Triclinic Na2Sb2STe2Se from first principles

Na2Sb2STe2Se was modelled from Rb2Sb2SSe3 (P1) by replacing 66.7% of the Se by Te in an ordered pattern, then replacing Rb by Na.

How was it computed?
Structure relaxed by r2SCAN in our DFT code. Relaxed separately: the hybrid HSE06 (our DFT code) and PBEsol (our DFT code).

Computing times, on virtual CPUs of a shared AMD EPYC server
Method | k-points | One run
r2SCAN (our DFT code) | 4×4×4 | 2.2 min on 1 CPU
PBEsol (our DFT code) | 4×4×4 | 76 s on 1 CPU
r2SCAN+SOC (our DFT code) | 4×4×4 | 3.1 min on 2 CPUs
DD-RSH-CAM (VASP) | 2×2×2 | not given
HSE06 (our DFT code) | 3×3×3 | 2.4 min on 1 CPU
One run is the wall time to compute the 8-atom cell from scratch, at fixed geometry with those k-points, plus any analysis of its bands, orbitals and charges, which differs between methods. One run of DD-RSH-CAM (VASP) leaves out the run for its permittivity. Semilocal runs correct the energies, forces and stresses of HSE06 (our DFT code) for a coarse k-mesh, and a single run's time leaves them out.

The cell's proportions changed by 23% as it relaxed. Spin-orbit coupling is left out of the properties listed below, though the crystal holds Sb and Te. The formation energy's elemental references include the S8 molecule. The HSE06 k-mesh is coarse, which can put its gap about 0.05 eV off.

Where are the atoms?
data_Na2Sb2STe2Se
_symmetry_space_group_name_H-M 'P1'
_symmetry_Int_Tables_number 1
_cell_length_a 6.256
_cell_length_b 6.285
_cell_length_c 7.416
_cell_angle_alpha 113.18
_cell_angle_beta 109.48
_cell_angle_gamma 92.85
loop_
_atom_site_label
_atom_site_fract_x
_atom_site_fract_y
_atom_site_fract_z
S1 0.5309 0.0451 0.0168
Te1 0.2909 0.1966 0.4947
Te2 0.8 0.6881 0.4814
Se1 0.9416 0.4565 0.9385
Na1 0.0116 0.9888 0.9964
Na2 0.3342 0.7377 0.5718
Sb1 0.5522 0.4189 0.9974
Sb2 0.7402 0.2517 0.501

What is known of its stability?
At 0 K, r2SCAN finds no imaginary vibration at the zone centre.

What does the calculation predict?
Property | r2SCAN | HSE06 | PBEsol
Band gap (eV) | 0.64 | 0.79 | 0.28
Formation energy (eV/atom) | −0.631 | −0.594 | −0.508
Volume per atom (Å³) | 30.90 | 30.70 | 28.88
Bulk modulus (GPa) | n/a | n/a | 22
Harmonic-mean electron mass (m_e) | 0.186 | 0.168 | n/a

In r2SCAN the valence edge is mainly Te p and Sb s. MS-B86bl in the program VASP has no result, as its relaxation didn't settle in 14 steps.